Relaxed structures: PdAu3

One point defect at a time was put into PdAu3: Pd vacancy; Pd-on-Au antisite (site 2 of 3); O interstitial. The perfect cell has 32 atoms. Its lattice was held, and the atoms relaxed.

PdAu3 (Pmm2), relaxed in r2SCAN:
{"group": "Pmm2", "cell": {"a": 2.888, "b": 4.774, "c": 4.894}, "sites": [["Au", "1b", 0, 0.5, 0.6558], ["Au", "1c", 0.5, 0, 0.4915], ["Au", "1d", 0.5, 0.5, 0.1503], ["Pd", "1a", 0, 0, 0.9926]]}

PdAu3 (Pmm2), relaxed in PBEsol:
{"group": "Pmm2", "cell": {"a": 2.857, "b": 4.722, "c": 4.857}, "sites": [["Au", "1b", 0, 0.5, 0.6561], ["Au", "1c", 0.5, 0, 0.491], ["Au", "1d", 0.5, 0.5, 0.1509], ["Pd", "1a", 0, 0, 0.9922]]}

PdAu3 (Pmm2), relaxed in r2SCAN+D3(BJ):
{"group": "Pmm2", "cell": {"a": 2.87, "b": 4.741, "c": 4.869}, "sites": [["Au", "1b", 0, 0.5, 0.6557], ["Au", "1c", 0.5, 0, 0.4915], ["Au", "1d", 0.5, 0.5, 0.1503], ["Pd", "1a", 0, 0, 0.9926]]}

A neutral Pd vacancy in PdAu3 (Pmm2), 32-atom cell, relaxed in r2SCAN:
{"group": "Imm2", "cell": {"a": 9.548, "b": 11.551, "c": 9.789}, "sites": [["Au", "4c", 0.2473, 0, 0.8291], ["Au", "4c", 0.249, 0, 0.3269], ["Au", "4d", 0, 0.123, 0.2419], ["Au", "4d", 0, 0.1231, 0.749], ["Au", "4d", 0, 0.3743, 0.2458], ["Au", "4d", 0, 0.3748, 0.7457], ["Au", "8e", 0.247, 0.1242, 0.0753], ["Au", "8e", 0.2493, 0.2493, 0.8284], ["Au", "8e", 0.2498, 0.1251, 0.5753], ["Pd", "2a", 0, 0, 0.4965], ["Pd", "2b", 0, 0.5, 0.496], ["Pd", "2b", 0, 0.5, 0.9966], ["Pd", "4d", 0, 0.2488, 0.9963], ["Pd", "4d", 0, 0.2505, 0.4958]]}

A neutral Pd vacancy in PdAu3 (Pmm2), 32-atom cell, relaxed in PBEsol:
{"group": "Imm2", "cell": {"a": 9.444, "b": 11.427, "c": 9.714}, "sites": [["Au", "4c", 0.2472, 0, 0.8294], ["Au", "4c", 0.2491, 0, 0.3274], ["Au", "4d", 0, 0.1232, 0.2416], ["Au", "4d", 0, 0.1233, 0.7484], ["Au", "4d", 0, 0.3745, 0.2456], ["Au", "4d", 0, 0.3748, 0.7452], ["Au", "8e", 0.2471, 0.1242, 0.0757], ["Au", "8e", 0.2494, 0.2494, 0.8287], ["Au", "8e", 0.2497, 0.1251, 0.5758], ["Pd", "2a", 0, 0, 0.4959], ["Pd", "2b", 0, 0.5, 0.4958], ["Pd", "2b", 0, 0.5, 0.9963], ["Pd", "4d", 0, 0.2491, 0.9959], ["Pd", "4d", 0, 0.2504, 0.4955]]}

A neutral Pd vacancy in PdAu3 (Pmm2), 32-atom cell, relaxed in r2SCAN+D3(BJ):
{"group": "Imm2", "cell": {"a": 9.483, "b": 11.479, "c": 9.739}, "sites": [["Au", "4c", 0.247, 0, 0.8292], ["Au", "4c", 0.2492, 0, 0.3272], ["Au", "4d", 0, 0.1228, 0.2415], ["Au", "4d", 0, 0.123, 0.7496], ["Au", "4d", 0, 0.3744, 0.2458], ["Au", "4d", 0, 0.3747, 0.7455], ["Au", "8e", 0.2466, 0.124, 0.0751], ["Au", "8e", 0.2495, 0.2495, 0.8283], ["Au", "8e", 0.2497, 0.1252, 0.5755], ["Pd", "2a", 0, 0, 0.4965], ["Pd", "2b", 0, 0.5, 0.496], ["Pd", "2b", 0, 0.5, 0.9965], ["Pd", "4d", 0, 0.2485, 0.9961], ["Pd", "4d", 0, 0.2504, 0.4959]]}

A neutral Pd-on-Au antisite (site 2 of 3) in PdAu3 (Pmm2), 32-atom cell, relaxed in r2SCAN:
{"group": "Imm2", "cell": {"a": 9.548, "b": 11.551, "c": 9.789}, "sites": [["Au", "2a", 0, 0, 0.2454], ["Au", "2b", 0, 0.5, 0.2454], ["Au", "2b", 0, 0.5, 0.7453], ["Au", "4c", 0.2474, 0, 0.5765], ["Au", "4c", 0.2498, 0.5, 0.5756], ["Au", "4d", 0, 0.2476, 0.7453], ["Au", "4d", 0, 0.2504, 0.2459], ["Au", "8e", 0.2478, 0.124, 0.8275], ["Au", "8e", 0.2497, 0.3748, 0.8285], ["Au", "8e", 0.2499, 0.2497, 0.0752], ["Pd", "2a", 0, 0, 0.7455], ["Pd", "4d", 0, 0.1244, 0.4961], ["Pd", "4d", 0, 0.1247, 0.9961], ["Pd", "4d", 0, 0.3747, 0.4961], ["Pd", "4d", 0, 0.3752, 0.9957]]}

A neutral Pd-on-Au antisite (site 2 of 3) in PdAu3 (Pmm2), 32-atom cell, relaxed in PBEsol:
{"group": "Imm2", "cell": {"a": 9.444, "b": 11.427, "c": 9.714}, "sites": [["Au", "2a", 0, 0, 0.2453], ["Au", "2b", 0, 0.5, 0.2452], ["Au", "2b", 0, 0.5, 0.7452], ["Au", "4c", 0.2477, 0, 0.5766], ["Au", "4c", 0.2498, 0.5, 0.5758], ["Au", "4d", 0, 0.2478, 0.7452], ["Au", "4d", 0, 0.2503, 0.2457], ["Au", "8e", 0.248, 0.1241, 0.8276], ["Au", "8e", 0.2498, 0.3748, 0.8285], ["Au", "8e", 0.2498, 0.2497, 0.0754], ["Pd", "2a", 0, 0, 0.7453], ["Pd", "4d", 0, 0.1243, 0.4963], ["Pd", "4d", 0, 0.1246, 0.9957], ["Pd", "4d", 0, 0.3747, 0.496], ["Pd", "4d", 0, 0.3751, 0.9957]]}

A neutral Pd-on-Au antisite (site 2 of 3) in PdAu3 (Pmm2), 32-atom cell, relaxed in r2SCAN+D3(BJ):
{"group": "Imm2", "cell": {"a": 9.483, "b": 11.479, "c": 9.739}, "sites": [["Au", "2a", 0, 0, 0.2454], ["Au", "2b", 0, 0.5, 0.2454], ["Au", "2b", 0, 0.5, 0.7453], ["Au", "4c", 0.2475, 0, 0.5765], ["Au", "4c", 0.2498, 0.5, 0.5756], ["Au", "4d", 0, 0.2476, 0.7454], ["Au", "4d", 0, 0.2504, 0.2459], ["Au", "8e", 0.2479, 0.124, 0.8275], ["Au", "8e", 0.2497, 0.3748, 0.8284], ["Au", "8e", 0.2498, 0.2497, 0.0752], ["Pd", "2a", 0, 0, 0.7455], ["Pd", "4d", 0, 0.1244, 0.4962], ["Pd", "4d", 0, 0.1247, 0.996], ["Pd", "4d", 0, 0.3747, 0.4961], ["Pd", "4d", 0, 0.3752, 0.9957]]}

A neutral O interstitial in PdAu3 (Pmm2), 32-atom cell, relaxed in r2SCAN:
33
Lattice="5.7757 4.7738 4.8945 -5.7757 4.7738 -4.8945 -5.7757 4.7738 4.8945" pbc="T T T"
Au -4.401 4.778 -2.445
Au -1.488 7.302 -0.898
Au -1.488 2.361 -0.757
Au -4.369 7.133 -0.76
Au -7.263 7.069 -0.718
Pd -3.078 4.634 -0.054
Pd -8.737 9.497 0.09
Pd -5.79 9.497 0.09
O -1.488 5.669 0.769
Au -0.053 2.361 1.668
Au -5.833 7.122 1.676
Au -3.024 7.256 1.687
Au 0.049 7.256 1.687
Au -1.488 9.53 2.444
Au -4.35 9.551 2.449
Au -4.359 4.744 2.463
Au 1.384 4.744 2.463
Au -7.263 9.536 2.492
Au -1.488 4.622 2.718
Au -4.355 7.095 4.136
Au -1.488 7.107 4.102
Au 1.379 7.095 4.136
Au -4.382 11.906 4.135
Pd -5.673 9.408 4.84
Pd 2.849 4.787 4.886
Pd 5.727 4.787 4.886
Pd -2.901 9.495 4.892
Pd -0.074 9.495 4.892
Au -2.944 7.135 6.526
Au -0.031 7.135 6.526
Au 2.854 7.134 6.563
Au -2.918 11.896 6.571
Au -1.488 9.553 7.32

A neutral O interstitial in PdAu3 (Pmm2), 32-atom cell, relaxed in PBEsol:
33
Lattice="5.7135 4.7219 4.8571 -5.7135 4.7219 -4.8571 -5.7135 4.7219 4.8571" pbc="T T T"
Au -4.36 4.725 -2.432
Au -1.472 7.21 -0.874
Au -1.472 2.342 -0.752
Au -4.324 7.058 -0.754
Au -7.185 6.996 -0.71
Pd -3.065 4.59 -0.061
Pd -8.64 9.395 0.093
Pd -5.73 9.395 0.093
O -1.472 5.549 0.752
Au -0.052 2.343 1.654
Au -5.765 7.051 1.667
Au -2.973 7.166 1.669
Au 0.03 7.166 1.669
Au -4.313 4.695 2.444
Au 1.369 4.695 2.444
Au -4.296 9.447 2.426
Au -1.472 9.434 2.425
Au -7.185 9.436 2.479
Au -1.472 4.585 2.698
Au -4.302 7.012 4.1
Au -1.472 7.035 4.074
Au 1.359 7.012 4.1
Au -4.332 11.78 4.103
Pd 2.82 4.734 4.849
Pd 5.664 4.734 4.849
Pd -5.592 9.312 4.796
Pd -2.866 9.393 4.856
Pd -0.078 9.393 4.856
Au -2.91 7.061 6.481
Au -0.033 7.061 6.481
Au 2.822 7.065 6.511
Au -2.892 11.773 6.524
Au -1.472 9.45 7.269

A neutral O interstitial in PdAu3 (Pmm2), 32-atom cell, relaxed in r2SCAN+D3(BJ):
33
Lattice="5.7393 4.7413 4.8693 -5.7393 4.7413 -4.8693 -5.7393 4.7413 4.8693" pbc="T T T"
Au -4.373 4.745 -2.433
Au -1.478 7.247 -0.895
Au -1.478 2.347 -0.752
Au -4.342 7.084 -0.757
Au -7.218 7.021 -0.715
Pd -3.062 4.604 -0.053
Pd -8.68 9.432 0.089
Pd -5.755 9.432 0.089
O -1.478 5.641 0.766
Au -0.053 2.345 1.66
Au -5.797 7.076 1.668
Au -3.005 7.201 1.679
Au 0.049 7.201 1.679
Au -4.323 9.486 2.436
Au -1.478 9.463 2.431
Au -4.332 4.712 2.45
Au 1.376 4.712 2.45
Au -7.218 9.473 2.483
Au -1.478 4.592 2.699
Au -4.328 7.045 4.114
Au 1.372 7.045 4.114
Au -1.478 7.058 4.08
Au -4.354 11.826 4.113
Pd -5.634 9.345 4.817
Pd 2.832 4.751 4.862
Pd 5.69 4.751 4.862
Pd -2.882 9.43 4.867
Pd -0.074 9.43 4.867
Au -2.926 7.087 6.491
Au -0.031 7.087 6.491
Au 2.836 7.086 6.529
Au -2.899 11.817 6.537
Au -1.478 9.489 7.284
